Relaxed structures: TaW2HfSe8

The amount of P in TaW2HfSe8 was varied, by putting it in place of one Se atom (site 2 of 4) in cells of 36 and 12 atoms. In each cell the atoms and the lattice relaxed.

TaW2HfSe8 (P-6m2), relaxed in LDA (Quantum ESPRESSO):
{"group": "P-6m2", "cell": {"a": 3.363, "c": 25.304}, "sites": [["Hf", "1a", 0, 0, 0], ["Se", "2g", 0, 0, 0.1872], ["Se", "2g", 0, 0, 0.3157], ["Se", "2h", "1/3", "2/3", 0.0684], ["Se", "2h", "1/3", "2/3", 0.4339], ["Ta", "1b", 0, 0, 0.5], ["W", "2h", "1/3", "2/3", 0.2515]]}

P substituting for Se (site 2 of 4) in TaW2HfSe8 (P-6m2), 4.17% P, relaxed in PBE+D3(BJ) (GPAW):
{"group": "P31m", "cell": {"a": 5.864, "c": 25.405}, "sites": [["Hf", "3c", 0, 0.3305, 0.998], ["P", "1a", 0, 0, 0.9341], ["Se", "1a", 0, 0, 0.0702], ["Se", "1a", 0, 0, 0.4336], ["Se", "1a", 0, 0, 0.567], ["Se", "2b", "1/3", "2/3", 0.0681], ["Se", "2b", "1/3", "2/3", 0.4336], ["Se", "2b", "1/3", "2/3", 0.567], ["Se", "2b", "1/3", "2/3", 0.9288], ["Se", "3c", 0, 0.3319, 0.8141], ["Se", "3c", 0, 0.3331, 0.1865], ["Se", "3c", 0, 0.3334, 0.316], ["Se", "3c", 0, 0.3337, 0.6846], ["Ta", "3c", 0, 0.3333, 0.5003], ["W", "1a", 0, 0, 0.2513], ["W", "1a", 0, 0, 0.7491], ["W", "2b", "1/3", "2/3", 0.2512], ["W", "2b", "1/3", "2/3", 0.7494]]}

P substituting for Se (site 2 of 4) in TaW2HfSe8 (P-6m2), 4.17% P, relaxed in LDA (SIESTA):
{"group": "P31m", "cell": {"a": 5.841, "c": 25.165}, "sites": [["Hf", "3c", 0, 0.3306, 0.9982], ["P", "1a", 0, 0, 0.9355], ["Se", "1a", 0, 0, 0.0704], ["Se", "1a", 0, 0, 0.4332], ["Se", "1a", 0, 0, 0.5672], ["Se", "2b", "1/3", "2/3", 0.0683], ["Se", "2b", "1/3", "2/3", 0.4331], ["Se", "2b", "1/3", "2/3", 0.5672], ["Se", "2b", "1/3", "2/3", 0.9293], ["Se", "3c", 0, 0.3319, 0.8148], ["Se", "3c", 0, 0.3329, 0.1855], ["Se", "3c", 0, 0.3335, 0.3169], ["Se", "3c", 0, 0.3337, 0.6834], ["Ta", "3c", 0, 0.3333, 0.5002], ["W", "1a", 0, 0, 0.2513], ["W", "1a", 0, 0, 0.7489], ["W", "2b", "1/3", "2/3", 0.2512], ["W", "2b", "1/3", "2/3", 0.7492]]}

P substituting for Se (site 2 of 4) in TaW2HfSe8 (P-6m2), 12.5% P, relaxed in PBE+D3(BJ) (GPAW):
12
Lattice="1.6716 2.8952 0 -3.3431 0 0 0 0 25.5488" pbc="T T T"
Hf 0 0 0.046
P -1.672 0.965 1.857
Se 0 0 4.745
W -1.672 0.965 6.407
Se 0 0 8.067
Se -1.672 0.965 11.048
Ta 0 0 12.758
Se -1.672 0.965 14.469
Se 0 0 17.453
W -1.672 0.965 19.113
Se 0 0 20.772
Se -1.672 0.965 23.784

P substituting for Se (site 2 of 4) in TaW2HfSe8 (P-6m2), 12.5% P, relaxed in LDA (Quantum ESPRESSO):
12
Lattice="1.6546 2.8659 0 -3.3092 0 0 0 0 25.4468" pbc="T T T"
Hf 0 0 0.043
P -1.655 0.955 1.837
Se 0 0 4.731
W -1.655 0.955 6.38
Se 0 0 8.025
Se -1.655 0.955 11.015
Ta 0 0 12.706
Se -1.655 0.955 14.399
Se 0 0 17.395
W -1.655 0.955 19.041
Se 0 0 20.686
Se -1.655 0.955 23.701
